Relaxed structures: InCuO

In InCuO at 2.5 GPa, every Cu atom was replaced by Li, Na or Ag. Each began in the structure of InCuO, and the atoms and the lattice relaxed at 2.5 GPa within its symmetry.

InCuO (Cmme), at 2.5 GPa, relaxed in r2SCAN (VASP):
{"group": "Cmme", "cell": {"a": 5.894, "b": 8.635, "c": 3.855}, "sites": [["Cu", "4e", 0.25, 0.25, 0], ["In", "4d", 0, 0, 0.5], ["O", "4g", 0, 0.25, 0.7201]]}

InLiO (Pmmm), at 2.5 GPa, relaxed in r2SCAN (VASP):
{"group": "Pmmm", "cell": {"a": 2.941, "b": 2.953, "c": 4.447}, "sites": [["In", "1b", 0.5, 0, 0], ["Li", "1g", 0, 0.5, 0.5], ["O", "1d", 0.5, 0, 0.5]]}

InLiO (Pmmm), at 2.5 GPa, relaxed in PBEsol (VASP):
{"group": "Pmmm", "cell": {"a": 2.939, "b": 2.949, "c": 4.435}, "sites": [["In", "1b", 0.5, 0, 0], ["Li", "1g", 0, 0.5, 0.5], ["O", "1d", 0.5, 0, 0.5]]}

InLiO (Pmmm), at 2.5 GPa, relaxed in LDA (SIESTA):
{"group": "Pmmm", "cell": {"a": 2.9, "b": 2.908, "c": 4.432}, "sites": [["In", "1b", 0.5, 0, 0], ["Li", "1g", 0, 0.5, 0.5], ["O", "1d", 0.5, 0, 0.5]]}

InNaO (Pmmm), at 2.5 GPa, relaxed in r2SCAN (VASP):
{"group": "Pmmm", "cell": {"a": 3.26, "b": 3.268, "c": 4.428}, "sites": [["In", "1b", 0.5, 0, 0], ["Na", "1g", 0, 0.5, 0.5], ["O", "1d", 0.5, 0, 0.5]]}

InNaO (Pmmm), at 2.5 GPa, relaxed in PBEsol (VASP):
{"group": "Pmmm", "cell": {"a": 3.274, "b": 3.286, "c": 4.419}, "sites": [["In", "1b", 0.5, 0, 0], ["Na", "1g", 0, 0.5, 0.5], ["O", "1d", 0.5, 0, 0.5]]}

InNaO (Pmmm), at 2.5 GPa, relaxed in LDA (SIESTA):
{"group": "Pmmm", "cell": {"a": 3.207, "b": 3.217, "c": 4.416}, "sites": [["In", "1b", 0.5, 0, 0], ["Na", "1g", 0, 0.5, 0.5], ["O", "1d", 0.5, 0, 0.5]]}

InAgO (Cmme), at 2.5 GPa, relaxed in r2SCAN (VASP):
{"group": "Cmme", "cell": {"a": 6.895, "b": 8.711, "c": 3.472}, "sites": [["Ag", "4e", 0.25, 0.25, 0], ["In", "4d", 0, 0, 0.5], ["O", "4g", 0, 0.25, 0.6294]]}

InAgO (Cmme), at 2.5 GPa, relaxed in PBEsol (VASP):
{"group": "Cmme", "cell": {"a": 6.919, "b": 8.685, "c": 3.401}, "sites": [["Ag", "4e", 0.25, 0.25, 0], ["In", "4d", 0, 0, 0.5], ["O", "4g", 0, 0.25, 0.6438]]}

InAgO (Cmme), at 2.5 GPa, relaxed in LDA (SIESTA):
{"group": "Cmme", "cell": {"a": 6.899, "b": 8.74, "c": 3.269}, "sites": [["Ag", "4e", 0.25, 0.25, 0], ["In", "4d", 0, 0, 0.5], ["O", "4g", 0, 0.25, 0.6261]]}
